Relaxed structures: GaP

In GaP, a fraction x of the P atoms was replaced by Sb. Every composition used one cell of 16 atoms with 8 of these sites, and the atoms and the lattice relaxed.

GaP (P63mc), relaxed in HSE06 (VASP):
{"group": "P6_3mc", "cell": {"a": 3.848, "c": 6.341}, "sites": [["Ga", "2b", "1/3", "2/3", 0.5], ["P", "2b", "1/3", "2/3", 0.126]]}

GaP (P63mc), relaxed in BEEF-vdW (VASP):
{"group": "P6_3mc", "cell": {"a": 3.889, "c": 6.415}, "sites": [["Ga", "2b", "1/3", "2/3", 0.9999], ["P", "2b", "1/3", "2/3", 0.6261]]}

GaP (P63mc), relaxed in vdW-DF2 (SIESTA):
{"group": "P6_3mc", "cell": {"a": 3.992, "c": 6.592}, "sites": [["Ga", "2b", "1/3", "2/3", 0.0001], ["P", "2b", "1/3", "2/3", 0.3739]]}

Ga4SbP3 (P63mc), relaxed in HSE06 (VASP):
{"group": "P6_3mc", "cell": {"a": 7.929, "c": 6.532}, "sites": [["Ga", "2b", "1/3", "2/3", 0.027], ["Ga", "6c", 0.1564, 0.3129, 0.4908], ["P", "6c", 0.1637, 0.3275, 0.1261], ["Sb", "2b", "1/3", "2/3", 0.6265]]}

Ga4SbP3 (P63mc), relaxed in PBEsol (VASP):
{"group": "P6_3mc", "cell": {"a": 7.895, "c": 6.506}, "sites": [["Ga", "2b", "1/3", "2/3", 0.028], ["Ga", "6c", 0.1562, 0.3125, 0.4904], ["P", "6c", 0.1637, 0.3275, 0.1261], ["Sb", "2b", "1/3", "2/3", 0.6267]]}

Ga4SbP3 (P63mc), relaxed in BEEF-vdW (VASP):
{"group": "P6_3mc", "cell": {"a": 8.032, "c": 6.624}, "sites": [["Ga", "2b", "1/3", "2/3", 0.0271], ["Ga", "6c", 0.1562, 0.3123, 0.4905], ["P", "6c", 0.1635, 0.327, 0.1264], ["Sb", "2b", "1/3", "2/3", 0.6262]]}

Ga4SbP3 (P63mc), relaxed in vdW-DF2 (SIESTA):
{"group": "P6_3mc", "cell": {"a": 8.269, "c": 6.825}, "sites": [["Ga", "2b", "1/3", "2/3", 0.9757], ["Ga", "6c", 0.1564, 0.3128, 0.5087], ["P", "6c", 0.1632, 0.3264, 0.8731], ["Sb", "2b", "1/3", "2/3", 0.3749]]}

Ga2SbP (Pmc21), relaxed in HSE06 (VASP):
{"group": "Pmc2_1", "cell": {"a": 4.079, "b": 7.081, "c": 6.729}, "sites": [["Ga", "2a", 0, 0.3112, 0.4814], ["Ga", "2b", 0.5, 0.1466, 0.019], ["P", "2b", 0.5, 0.1587, 0.3741], ["Sb", "2a", 0, 0.3296, 0.8735]]}

Ga2SbP (Pmc21), relaxed in PBEsol (VASP):
{"group": "Pmc2_1", "cell": {"a": 4.06, "b": 7.049, "c": 6.699}, "sites": [["Ga", "2a", 0, 0.3104, 0.4807], ["Ga", "2b", 0.5, 0.1465, 0.0197], ["P", "2b", 0.5, 0.1583, 0.3742], ["Sb", "2a", 0, 0.3299, 0.8733]]}

Ga2SbP (Pmc21), relaxed in r2SCAN (VASP):
{"group": "Pmc2_1", "cell": {"a": 4.073, "b": 7.073, "c": 6.724}, "sites": [["Ga", "2a", 0, 0.3105, 0.4814], ["Ga", "2b", 0.5, 0.1467, 0.0192], ["P", "2b", 0.5, 0.1582, 0.374], ["Sb", "2a", 0, 0.3299, 0.8735]]}

Ga2SbP (Pmc21), relaxed in BEEF-vdW (VASP):
{"group": "Pmc2_1", "cell": {"a": 4.137, "b": 7.192, "c": 6.839}, "sites": [["Ga", "2a", 0, 0.311, 0.4808], ["Ga", "2b", 0.5, 0.1457, 0.0201], ["P", "2b", 0.5, 0.1581, 0.3739], ["Sb", "2a", 0, 0.3291, 0.8732]]}

Ga2SbP (Pmc21), relaxed in vdW-DF2 (SIESTA):
{"group": "Pmc2_1", "cell": {"a": 4.269, "b": 7.411, "c": 7.051}, "sites": [["Ga", "2a", 0, 0.3115, 0.4825], ["Ga", "2b", 0.5, 0.1462, 0.0184], ["P", "2b", 0.5, 0.1579, 0.3731], ["Sb", "2a", 0, 0.3288, 0.874]]}

Ga8Sb7P (P3m1), relaxed in PBEsol (VASP):
{"group": "P3m1", "cell": {"a": 8.498, "c": 6.99}, "sites": [["Ga", "1a", 0, 0, 0.536], ["Ga", "1c", "2/3", "1/3", 0.9928], ["Ga", "3d", 0.001, 0.5005, 0.4953], ["Ga", "3d", 0.1552, 0.3103, 0.9947], ["P", "1a", 0, 0, 0.8788], ["Sb", "1c", "2/3", "1/3", 0.3693], ["Sb", "3d", 0.0027, 0.5013, 0.873], ["Sb", "3d", 0.1622, 0.3244, 0.3754]]}

Ga8Sb7P (P3m1), relaxed in r2SCAN (VASP):
{"group": "P3m1", "cell": {"a": 8.524, "c": 7.022}, "sites": [["Ga", "1a", 0, 0, 0.4652], ["Ga", "1c", "2/3", "1/3", 0.0067], ["Ga", "3d", 0.0006, 0.5003, 0.5044], ["Ga", "3d", 0.1554, 0.3107, 0.0048], ["P", "1a", 0, 0, 0.1218], ["Sb", "1c", "2/3", "1/3", 0.6309], ["Sb", "3d", 0.0021, 0.5011, 0.1273], ["Sb", "3d", 0.1625, 0.3251, 0.6246]]}

Ga8Sb7P (P3m1), relaxed in BEEF-vdW (VASP):
{"group": "P3m1", "cell": {"a": 8.688, "c": 7.161}, "sites": [["Ga", "1a", 0, 0, 0.4637], ["Ga", "1c", "2/3", "1/3", 0.0077], ["Ga", "3d", 0.0006, 0.5003, 0.5045], ["Ga", "3d", 0.155, 0.3099, 0.0047], ["P", "1a", 0, 0, 0.1216], ["Sb", "1c", "2/3", "1/3", 0.6318], ["Sb", "3d", 0.0022, 0.5011, 0.1276], ["Sb", "3d", 0.1623, 0.3246, 0.6242]]}

Ga8Sb7P (P3m1), relaxed in vdW-DF2 (SIESTA):
{"group": "P3m1", "cell": {"a": 8.974, "c": 7.398}, "sites": [["Ga", "1a", 0, 0, 0.4652], ["Ga", "1c", "2/3", "1/3", 0.0071], ["Ga", "3d", 0.0004, 0.5002, 0.5045], ["Ga", "3d", 0.1555, 0.311, 0.0046], ["P", "1a", 0, 0, 0.1219], ["Sb", "1c", "2/3", "1/3", 0.6316], ["Sb", "3d", 0.0013, 0.5007, 0.1278], ["Sb", "3d", 0.1626, 0.3252, 0.6239]]}

GaSb (P63mc), relaxed in HSE06 (VASP):
{"group": "P6_3mc", "cell": {"a": 4.326, "c": 7.129}, "sites": [["Ga", "2b", "1/3", "2/3", 0], ["Sb", "2b", "1/3", "2/3", 0.626]]}

GaSb (P63mc), relaxed in BEEF-vdW (VASP):
{"group": "P6_3mc", "cell": {"a": 4.409, "c": 7.277}, "sites": [["Ga", "2b", "1/3", "2/3", 0.9998], ["Sb", "2b", "1/3", "2/3", 0.6262]]}

GaSb (P63mc), relaxed in vdW-DF2 (SIESTA):
{"group": "P6_3mc", "cell": {"a": 4.554, "c": 7.525}, "sites": [["Ga", "2b", "1/3", "2/3", 0.0002], ["Sb", "2b", "1/3", "2/3", 0.3738]]}
